Relaxed structures: ZrSiO4

In ZrSiO4, one Si atom in 6 was replaced by W or Re. All runs used one cell of 36 atoms, in which the atoms and the lattice relaxed.

W substituting for Si in ZrSiO4 (I41/amd), 1 in 6, spin-polarized, relaxed in r2SCAN (VASP):
{"group": "I-4m2", "cell": {"a": 6.653, "c": 18.426}, "sites": [["O", "8i", 0, 0.1826, 0.1063], ["O", "8i", 0, 0.1831, 0.7737], ["O", "8i", 0, 0.1839, 0.4433], ["O", "8i", 0, 0.3076, 0.3236], ["O", "8i", 0, 0.3162, 0.9753], ["O", "8i", 0, 0.3169, 0.6425], ["Si", "2b", 0, 0, 0.5], ["Si", "4e", 0, 0, 0.1664], ["Si", "4f", 0, 0.5, 0.5839], ["W", "2c", 0, 0.5, 0.25], ["Zr", "2a", 0, 0, 0], ["Zr", "2d", 0, 0.5, 0.75], ["Zr", "4e", 0, 0, 0.3394], ["Zr", "4f", 0, 0.5, 0.0782]]}

W substituting for Si in ZrSiO4 (I41/amd), 1 in 6, spin-polarized, relaxed in PBEsol (VASP):
{"group": "I-4m2", "cell": {"a": 6.648, "c": 18.366}, "sites": [["O", "8i", 0, 0.183, 0.1056], ["O", "8i", 0, 0.1833, 0.7728], ["O", "8i", 0, 0.1842, 0.4425], ["O", "8i", 0, 0.3083, 0.3235], ["O", "8i", 0, 0.3158, 0.9759], ["O", "8i", 0, 0.3166, 0.6433], ["Si", "2b", 0, 0, 0.5], ["Si", "4e", 0, 0, 0.1664], ["Si", "4f", 0, 0.5, 0.584], ["W", "2c", 0, 0.5, 0.25], ["Zr", "2a", 0, 0, 0], ["Zr", "2d", 0, 0.5, 0.75], ["Zr", "4e", 0, 0, 0.3388], ["Zr", "4f", 0, 0.5, 0.0782]]}

W substituting for Si in ZrSiO4 (I41/amd), 1 in 6, spin-polarized, relaxed in mBEEF (VASP):
{"group": "I-4m2", "cell": {"a": 6.658, "c": 18.371}, "sites": [["O", "8i", 0, 0.182, 0.1064], ["O", "8i", 0, 0.183, 0.7741], ["O", "8i", 0, 0.1833, 0.4433], ["O", "8i", 0, 0.3074, 0.3229], ["O", "8i", 0, 0.317, 0.9754], ["O", "8i", 0, 0.3173, 0.6421], ["Si", "2b", 0, 0, 0.5], ["Si", "4e", 0, 0, 0.1664], ["Si", "4f", 0, 0.5, 0.5838], ["W", "2c", 0, 0.5, 0.25], ["Zr", "2a", 0, 0, 0], ["Zr", "2d", 0, 0.5, 0.75], ["Zr", "4e", 0, 0, 0.3396], ["Zr", "4f", 0, 0.5, 0.0783]]}
